Relaxed structures: GeSiO4

The amount of N in GeSiO4 was varied, by putting it in place of one O atom (next to 2 Ge and 1 Si) in cells of 48, 24 and 12 atoms. In each cell the atoms and the lattice relaxed.

N substituting for O (next to 2 Ge and 1 Si) in GeSiO4 (P-421m), 3.12% N, spin-polarized, relaxed in PBEsol (VASP):
48
Lattice="4.307 4.307 5.5887 -4.3073 4.3119 -5.5923 -4.3116 -4.3116 5.5959" pbc="T T T"
O -2.967 5.117 -3.562
Ge -2.15 4.301 -2.079
O -3.492 2.968 -2.032
Si -4.31 2.156 -0.673
O -7.317 0.853 -0.632
O -3.004 0.866 -0.621
O -1.302 3.457 -0.636
O -3.011 5.162 -0.641
O -5.164 1.299 0.635
O -0.851 1.304 0.639
O -3.455 3.014 0.632
O -0.856 5.61 0.632
Si -6.463 0.002 0.678
Si -2.158 -0.003 0.68
Si -2.153 4.311 0.674
O -5.647 -0.82 2.033
O -1.34 -0.82 2.033
O -2.975 0.814 2.033
O -1.35 3.495 2.03
O -2.975 5.127 2.03
O 1.346 5.139 2.016
Ge -4.31 2.155 2.074
Ge 0.004 2.159 2.074
Ge 0 6.464 2.07
Ge -2.158 -0.003 3.519
Ge -2.166 4.312 3.513
Ge 2.16 4.315 3.513
O -3.496 -1.342 3.564
O -5.133 1.342 3.561
O -0.835 1.32 3.564
O -3.498 2.97 3.56
N 0.828 2.983 3.559
O -0.813 5.64 3.557
Si -4.309 -2.154 4.923
Si -0.015 2.14 4.931
Si -4.311 2.152 4.919
O -1.304 -0.861 4.957
O -3.016 0.851 4.957
O -1.305 3.451 4.952
O 3.018 3.458 4.968
O -3.457 -1.302 6.214
O -0.859 1.296 6.23
O -3.453 3.007 6.225
O 0.848 3.003 6.242
Si -2.163 -0.008 6.263
O -1.328 -0.811 7.612
Ge -0.002 2.153 7.67
O -0.819 1.336 9.155

N substituting for O (next to 2 Ge and 1 Si) in GeSiO4 (P-421m), 6.25% N, spin-polarized, relaxed in PBEsol (VASP):
24
Lattice="-4.3139 4.3139 0 -4.3132 -4.3132 0.0071 4.309 -0.0049 5.6014" pbc="T T T"
O -3.451 -1.294 0.622
O -5.174 1.297 0.645
O -0.852 1.305 0.635
Si -6.48 -0.009 0.68
Si -2.153 0.004 0.68
O -3.464 3.007 0.651
O -2.977 -3.506 2.042
O -5.663 -0.82 2.042
O -1.33 -0.813 2.024
O -2.97 0.827 2.024
Ge -4.307 -2.15 2.08
Ge -4.315 2.156 2.084
Ge -2.154 0.003 3.525
Ge 2.148 -0.009 3.517
O -0.821 -2.978 3.571
N -3.487 -1.33 3.573
O 0.812 -1.345 3.571
O -0.837 1.32 3.573
Si -0.001 -2.158 4.933
Si -0.018 2.139 4.944
O -1.301 -0.862 4.984
O -3.019 0.856 4.984
O 1.299 0.853 4.959
O -1.304 3.456 4.959

N substituting for O (next to 2 Ge and 1 Si) in GeSiO4 (P-421m), 12.5% N, spin-polarized, relaxed in PBEsol (VASP):
12
Lattice="4.3207 0.0008 -0.007 0.0008 4.3207 -0.007 -0.0091 -0.0091 5.6337" pbc="T T T"
O 3.463 1.303 0.636
O 0.859 3.019 0.631
Si 2.156 4.316 0.669
O 1.343 0.82 2.028
O 2.981 3.503 2.021
Ge 0.005 2.165 2.084
Ge 2.156 -0.004 3.53
O 3.478 1.318 3.584
N 0.822 2.982 3.583
O 1.294 0.855 4.997
Si 4.303 2.143 4.965
O 3.016 3.454 4.99
